Relaxed structures: CdMgZn2S4

Superlattices of CdMgZn2S4 and CdMgZn2Se4 were built with (0001) interfaces. Each has n planes of S and then n of Se, and n was varied. Each stands free: its atoms and lattice relaxed, so the two kinds of layer share one in-plane lattice. The two pure crystals are given unstrained, in the same structure.

CdMgZn2Se2S2 (P3m1), 4 + 4 superlattice, relaxed in PBEsol (VASP):
{"group": "P3m1", "cell": {"a": 4.012, "c": 26.433}, "sites": [["Cd", "1a", 0, 0, 0.248], ["Cd", "1a", 0, 0, 0.7486], ["Mg", "1a", 0, 0, 0.5108], ["Mg", "1a", 0, 0, 0.9896], ["S", "1a", 0, 0, 0.653], ["S", "1a", 0, 0, 0.8969], ["S", "1b", "1/3", "2/3", 0.5397], ["S", "1c", "2/3", "1/3", 0.7838], ["Se", "1a", 0, 0, 0.149], ["Se", "1a", 0, 0, 0.4134], ["Se", "1b", "1/3", "2/3", 0.0263], ["Se", "1c", "2/3", "1/3", 0.2906], ["Zn", "1b", "1/3", "2/3", 0.1185], ["Zn", "1b", "1/3", "2/3", 0.6275], ["Zn", "1c", "2/3", "1/3", 0.3827], ["Zn", "1c", "2/3", "1/3", 0.8716]]}

CdMgZn2Se4 (P3m1), relaxed in PBEsol (VASP):
{"group": "P3m1", "cell": {"a": 4.108, "c": 13.543}, "sites": [["Cd", "1a", 0, 0, 0.4966], ["Mg", "1a", 0, 0, 0.0001], ["Se", "1a", 0, 0, 0.3027], ["Se", "1a", 0, 0, 0.8099], ["Se", "1b", "1/3", "2/3", 0.5737], ["Se", "1c", "2/3", "1/3", 0.0663], ["Zn", "1b", "1/3", "2/3", 0.7539], ["Zn", "1c", "2/3", "1/3", 0.2467]]}
